Computed properties of C20H14MnS10 (P-1)

C20H14MnS10 was built from C20H14MnO10 (P-1) by replacing O by S.

The geometry is from r2SCAN+rVV10 (our DFT code, 500 eV cutoff) under symmetry constraints. Single-point runs followed with the hybrid HSE06 (our DFT code).

Computing times, on virtual CPUs of a shared Intel Xeon server
Method | k-points | One run
r2SCAN+rVV10 (our DFT code) | 5×5×3 | 5 min on 16 CPUs
r2SCAN+rVV10 (VASP) | 5×5×3 | not given
r2SCAN (our DFT code) | 5×5×3 | 2.4 min on 12 CPUs
TASK (GPAW) | 5×5×3 | not given
CAM-B3LYP (VASP) | 2×2×1 | not given
HSE06 (our DFT code) | 3×3×2 | 5.9 min on 6 CPUs
PBEsol+DMFT (w2dynamics) | 6×6×4 | not given
One run is the wall time to compute the 45-atom cell from scratch, at fixed geometry with those k-points, plus any analysis of its bands, orbitals and charges, which differs between methods. Semilocal runs correct the energies, forces and stresses of HSE06 (our DFT code) for a coarse k-mesh, and a single run's time leaves them out. DMFT's k-points and times are for primitive cells, which can have fewer atoms, and one run covers its bands and all the iterations of its loop.

An atom moved by 1.0 Å as the cell relaxed, so its bonds may not be those that it was built with. The HSE06 k-mesh is coarse, which can put its gap about 0.1 eV off. The spins were started parallel, and another order may lie lower.

data_C20H14MnS10
_symmetry_space_group_name_H-M 'P-1'
_symmetry_Int_Tables_number 2
_cell_length_a 7.409
_cell_length_b 7.664
_cell_length_c 11.317
_cell_angle_alpha 90.32
_cell_angle_beta 101.29
_cell_angle_gamma 111.13
loop_
_atom_site_label
_atom_site_fract_x
_atom_site_fract_y
_atom_site_fract_z
H1 0.1645 0.142 0.3556
H2 0.1994 0.1979 0.12
H3 0.2372 0.1912 0.9078
H4 0.2697 0.7791 0.1136
H5 0.2194 0.4936 0.2233
H6 0.2834 0.3371 0.73
H7 0.0548 0.8658 0.365
C1 0.2245 0.3236 0.072
C2 0.7543 0.6808 0.046
C3 0.7257 0.52 0.1114
C4 0.7178 0.3542 0.0513
C5 0.2635 0.6509 0.0687
C6 0.235 0.4898 0.1301
C7 0.7123 0.5302 0.2334
C8 0.7067 0.3917 0.3147
C9 0.6907 0.2111 0.2757
C10 0.2666 0.5457 0.557
S1 0.6796 0.1505 0.1257
S2 0.1935 0.9905 0.3113
S3 0.6922 0.0222 0.3566
S4 0.6191 0.3195 0.5459
S5 0.124 0.3235 0.5069
Mn1 0.5 0 0.5

Property | r2SCAN+rVV10 | HSE06
Band gap (eV) | 0.05 | 0.20
Spin moment per atom (μB) | 0.07 | 0.07
Volume per atom (Å³) | 13.02 | n/a

The r2SCAN+rVV10 gap is so narrow that the bands may be crossed or inverted. Dynamical mean-field theory (PBEsol+DMFT in w2dynamics; U = 6.8 eV and J = 0.76 eV on Mn d; a static U of 3 eV on S p) describes the paramagnet at 600 K. Such results depend on U and J, and some true Mott insulators stay metals. The paramagnet is a metal whose carriers scatter off the localised d electrons of Mn, so no mass enhancement is given. It has unscreened d moments of up to 4.1 μB.